Computed properties of In3Ga5Se5S3 (P3m1)

The starting structure is that of GaSe (P-6m2), with 3/8 of the Ga replaced by In and 3/8 of the Se replaced by S in one ordered arrangement.

The geometry is from r2SCAN+D3(BJ) (our DFT code, 500 eV cutoff) under symmetry constraints. Values from the hybrid HSE06+D3(BJ) (our DFT code) follow a separate relaxation.

Computing times, on virtual CPUs of a shared AMD EPYC server
Method | k-points | One run
r2SCAN+D3(BJ) (our DFT code) | 8×8×1 | 89 s on 1 CPU
r2SCAN+D3(BJ) (VASP) | 8×8×1 | not given
MGGAC (VASP) | 8×8×1 | not given
r2SCAN+rVV10 (VASP) | 8×8×1 | not given
B1WC (VASP) | 4×4×1 | not given
HSE06+D3(BJ) (our DFT code) | 4×4×1 | 1.9 min on 2 CPUs
One run is the wall time to compute the 16-atom cell from scratch, at fixed geometry with those k-points, plus any analysis of its bands, orbitals and charges, which differs between methods. Semilocal runs correct the energies, forces and stresses of HSE06+D3(BJ) (our DFT code) for a coarse k-mesh, and a single run's time leaves them out.

The formation energy's elemental references include the S8 molecule. HSE06+D3(BJ) (our DFT code): In tests on layered crystals, this functional made a layer's own lattice about 1% too small, and put the layers about 3% too close. The HSE06+D3(BJ) k-mesh is coarse, which can put its gap about 0.05 eV off.

Property | Method and value
Band gap (eV) | r2SCAN+D3(BJ) gives 1.27, HSE06+D3(BJ) gives 1.63
Formation energy (eV/atom) | r2SCAN+D3(BJ) gives −0.700, HSE06+D3(BJ) gives −0.674
Volume per atom (Å³) | r2SCAN+D3(BJ) gives 25.18, HSE06+D3(BJ) gives 24.16

In r2SCAN+D3(BJ) the gap is direct; the valence edge is mainly Se p and S p. rVV10 in our DFT code disagrees on the band gap, giving 0.31 eV. Local-orbital LDA in the program SIESTA disagrees on the band gap, giving 0.59 eV.

At 0 K, r2SCAN+D3(BJ) finds no imaginary vibration at the zone centre.

data_In3Ga5Se5S3
_symmetry_space_group_name_H-M 'P3m1'
_symmetry_Int_Tables_number 156
_cell_length_a 3.791
_cell_length_b 3.791
_cell_length_c 32.363
_cell_angle_alpha 90
_cell_angle_beta 90
_cell_angle_gamma 120
loop_
_atom_site_label
_atom_site_fract_x
_atom_site_fract_y
_atom_site_fract_z
S1 0 0 0.9316
S2 0.6667 0.3333 0.837
S3 0.6667 0.3333 0.6759
Ga1 0.3333 0.6667 0.0367
Ga2 0.3333 0.6667 0.4552
Ga3 0 0 0.2082
Ga4 0 0 0.2834
Ga5 0.3333 0.6667 0.9614
Se1 0 0 0.4198
Se2 0 0 0.0718
Se3 0.6667 0.3333 0.3185
Se4 0.6667 0.3333 0.1731
Se5 0 0 0.5787
In1 0.3333 0.6667 0.5358
In2 0 0 0.7135
In3 0 0 0.7995